Relaxed structures: SiGe

Films of SiGe with (110) faces were cut to different thicknesses. Hydrogen caps every broken bond. The in-plane lattice was held at the bulk's, and all atoms relaxed.

The (110) surface of SiGe (F-43m), 13.8 Å film, hydrogen-capped, relaxed in PBEsol (VASP):
18
Lattice="5.5392 0 0 0 3.9168 0 0 0 27.3389" pbc="T T F"
H 0.496 0 6.565
H 3.626 1.958 6.593
Ge 1.397 0 7.825
Si 2.753 1.958 7.822
Si 5.535 0 9.759
Ge 4.152 1.958 9.759
Ge 1.382 0 11.713
Si 2.767 1.958 11.713
Si 5.537 0 13.669
Ge 4.152 1.958 13.669
Ge 1.382 0 15.626
Si 2.767 1.958 15.626
Si 5.535 0 17.58
Ge 4.152 1.958 17.58
Ge 1.397 0 19.514
Si 2.753 1.958 19.517
H 3.626 1.958 20.746
H 0.496 0 20.774

The (110) surface of SiGe (F-43m), 17.7 Å film, hydrogen-capped, relaxed in PBEsol (VASP):
22
Lattice="5.5392 0 0 0 3.9168 0 0 0 31.2693" pbc="T T F"
H 0.496 0 6.569
H 3.626 1.958 6.597
Ge 1.397 0 7.829
Si 2.753 1.958 7.826
Si 5.536 0 9.763
Ge 4.153 1.958 9.763
Ge 1.383 0 11.718
Si 2.768 1.958 11.718
Si 5.537 0 13.676
Ge 4.153 1.958 13.676
Ge 1.383 0 15.635
Si 2.768 1.958 15.635
Si 5.537 0 17.593
Ge 4.153 1.958 17.594
Ge 1.383 0 19.551
Si 2.768 1.958 19.552
Si 5.536 0 21.506
Ge 4.153 1.958 21.506
Ge 1.397 0 23.441
Si 2.753 1.958 23.443
H 0.496 0 24.701
H 3.626 1.958 24.672
